Relaxed structures: Ru3Ir2Co

A uniaxial stress strained Ru3Ir2Co along [0001]. Positive strain is tensile. The atoms and the rest of the lattice relaxed, so that the only stress is the imposed one.

Ru3Ir2Co (P-3m1), -1.5% uniaxial strain along [0001], spin-polarized, relaxed in PBEsol (GPAW):
{"group": "P-3m1", "cell": {"a": 2.668, "c": 12.706}, "sites": [["Co", "1b", 0, 0, 0.5], ["Ir", "2d", "1/3", "2/3", 0.1708], ["Ru", "1a", 0, 0, 0], ["Ru", "2d", "1/3", "2/3", 0.6575]]}

Ru3Ir2Co (P-3m1), -0.75% uniaxial strain along [0001], spin-polarized, relaxed in PBEsol (GPAW):
{"group": "P-3m1", "cell": {"a": 2.664, "c": 12.803}, "sites": [["Co", "1b", 0, 0, 0.5], ["Ir", "2d", "1/3", "2/3", 0.1706], ["Ru", "1a", 0, 0, 0], ["Ru", "2d", "1/3", "2/3", 0.6579]]}

Ru3Ir2Co (P-3m1), +0.75% uniaxial strain along [0001], spin-polarized, relaxed in PBEsol (GPAW):
{"group": "P-3m1", "cell": {"a": 2.657, "c": 12.997}, "sites": [["Co", "1b", 0, 0, 0.5], ["Ir", "2d", "1/3", "2/3", 0.1703], ["Ru", "1a", 0, 0, 0], ["Ru", "2d", "1/3", "2/3", 0.6586]]}

Ru3Ir2Co (P-3m1), +1.5% uniaxial strain along [0001], spin-polarized, relaxed in PBEsol (GPAW):
{"group": "P-3m1", "cell": {"a": 2.654, "c": 13.093}, "sites": [["Co", "1b", 0, 0, 0.5], ["Ir", "2d", "1/3", "2/3", 0.1702], ["Ru", "1a", 0, 0, 0], ["Ru", "2d", "1/3", "2/3", 0.659]]}

Ru3Ir2Co (P-3m1), +1.5% uniaxial strain along [0001], other dimensions held, spin-polarized, relaxed in PBEsol (GPAW):
{"group": "P-3m1", "cell": {"a": 2.66, "c": 13.093}, "sites": [["Co", "1b", 0, 0, 0.5], ["Ir", "2d", "1/3", "2/3", 0.1702], ["Ru", "1a", 0, 0, 0], ["Ru", "2d", "1/3", "2/3", 0.6591]]}
